Magnetic moments of Ba3Os2MnO9 (P3m1)

The starting structure is that of Ba3CoNb2O9 (C2/m), with Co replaced by Mn, and Nb replaced by Os.

VASP relaxed the atoms and the lattice in PBE+U, with PBE PAW potentials (O, Mn_pv, Ba_sv_GW, Os), a 520 eV cutoff, Gaussian smearing of 0.05 eV, U = 3.9 eV on Mn d and 5×5×3 k-points along the computed cell's own vectors. r2SCAN was run once at that geometry, with no U, from the same starting spins. The spins are collinear and spin–orbit coupling is left out, so no moment has an orbital part. An atom's moment is the part within a sphere round it, so the atoms' moments needn't add up to the cell's. In a test, such moments on V to Ni lay typically 0.2 to 0.4 μB from measured ordered moments.

Computing times, on virtual CPUs of a shared Intel Xeon server
Method | k-points | Work | Runs | Total CPU time
PBE+U (VASP) | 5×5×3 | 1 cell of 15 atoms, relaxed | 9 | 2.9 h
r2SCAN (VASP) | 5×5×3 | 1 cell of 15 atoms, fixed geometry | 1 | 81 min
A total includes any relaxation, mostly from another method's geometry, and further runs for band edges, spin states, other properties or references, whose cells and meshes can differ.

The relaxed crystal lies within 0.1 Å of the higher symmetry P-3m1. In a test of crystals so near a higher symmetry, about one in twenty had stopped over 1 meV per atom short of its minimum. The PBE+U formation energy is against the pure elements, each relaxed by the same method but with no U on Mn. It includes the fitted corrections of Wang et al. (2021) that the Materials Project uses: −0.687 eV for each O and −1.668 eV for each Mn. In a test on known compounds, such values lay typically 0.05 eV per atom from measured enthalpies, and over 0.18 in one case of ten. It doesn't show whether the crystal is stable against other compounds.

The crystal is trigonal (P3m1). Its 15-atom cell in POSCAR format:
Ba3Os2MnO9
1.0
5.0185 -2.8976 0.0578
5.0185 2.8976 0.0578
-0.0817 0 7.0995
O Mn Ba Os
9 1 3 2
Direct
0.5013 0.4987 0.9984
0.0019 0.4987 0.9984
0.5013 0.9993 0.9984
0.8266 0.824 0.6778
0.1765 0.174 0.3186
0.3514 0.824 0.6778
0.1765 0.6488 0.3186
0.6514 0.174 0.3186
0.8266 0.3488 0.6778
0.0015 0.9989 0.4945
0.0015 0.9989 0.9962
0.3348 0.3323 0.6565
0.6682 0.6656 0.3407
0.6682 0.6656 0.8377
0.3348 0.3323 0.1593

Spin moments in μB, in the same order of atoms:
PBE+U: 0.01 0.01 0.01 0.13 −0.09 0.13 −0.09 −0.09 0.13 4.56 0.00 0.00 0.00 1.54 −1.40
r2SCAN: 0.02 0.02 0.02 0.04 0.03 0.04 0.03 0.03 0.04 4.43 0.00 0.00 0.00 0.20 0.16

Net spin moment of the 15-atom cell: PBE+U gives 5.00 μB, r2SCAN gives 5.23 μB
Formation energy: PBE+U gives −2.364 eV/atom
Volume: PBE+U gives 13.77 Å³ per atom

In PBE+U the state given has antiparallel spins that don't cancel, and a gap at the computed k-points. Its spins started with sizes of 5 μB on Mn and 1 μB on Os. The crystal was relaxed from a start with parallel spins. No other order was tried, so the true one is left open. While the symmetry was kept, the lowest of these states had partly filled d levels and no gap. So it was relaxed again with no symmetry, which lets the d orbitals fill otherwise. That lowered it by 18 meV per atom, and gave the structure and values here. The orders weren't compared again. Any distortions of under 0.02 Å were then averaged out. The crystal started in the space group C2/m and ended in P3m1. That change may belong to this one state at 0 K, and need not be seen in a sample. r2SCAN reached another spin state than PBE+U did.